AmO2 (P42/mnm)

This crystal was derived from AmO2 (Fm-3m) by relaxing it anew from the rutile structure.

Method
Structure relaxed by PBEsol in the program VASP. Relaxed separately: r2SCAN (VASP).

Computing times, on virtual CPUs of a shared Intel Xeon server
Method | k-points | One run
PBEsol (VASP) | 7×7×11 | 3.5 min on 1 CPU
r2SCAN (VASP) | 7×7×11 | 2.5 min on 4 CPUs
r2SCAN-L (VASP) | 7×7×11 | 5.8 min on 16 CPUs
HSE06 (VASP) | 6×6×10 | 60 min on 16 CPUs
One run is the wall time to compute the 6-atom cell from scratch, at fixed geometry with those k-points, plus any analysis of its bands, orbitals and charges, which differs between methods. HSE06 (VASP) takes its exact exchange from every second k-point along each axis.

PBEsol often misses the gap of magnetic compounds like this one. The formation energy's elemental references include fcc Am. Spin-orbit coupling leaves real trivalent Am with no net moment, so Am's spin moment doesn't compare with a measured moment. A false metallic state tends to favour parallel spins. Real UO2, for one, is an antiferromagnet, and NpO2 and PuO2 have no ordered moment. Spin-orbit coupling is strong in a 5f shell, and a method leaves it out unless its name or settings say otherwise. PBEsol: Without a Hubbard U, the 5f levels lie too near the Fermi level, and PBEsol's volumes for magnetic 5f compounds are typically 4 to 5% below the measured ones. r2SCAN: A partly filled 5f shell can settle in one of several states, which need not be the lowest, nor the same in every cell. Bulk AmO2 (rutile) was computed with parallel spins. At its relaxed geometry under PBEsol, the lower of two antiparallel starts ends about 195 meV per magnetic atom higher, and no other order was tried.

Structure
The crystal is tetragonal (P42/mnm). Its primitive cell in POSCAR format:
AmO2
1.0
4.9905 0 0
0 4.9905 0
0 0 3.5211
Am O
2 4
Direct
0 0 0
0.5 0.5 0.5
0.3079 0.3079 0
0.6921 0.6921 0
0.1921 0.8079 0.5
0.8079 0.1921 0.5

Stability
In PBEsol another structure, of space group Fm-3m, lies 131 meV/atom lower.

Properties
Property | PBEsol | r2SCAN
Formation energy (eV/atom) | −3.024 | −3.112
Spin moment per atom (μB) | 1.67 | 1.67
Volume per atom (Å³) | 14.62 | 14.94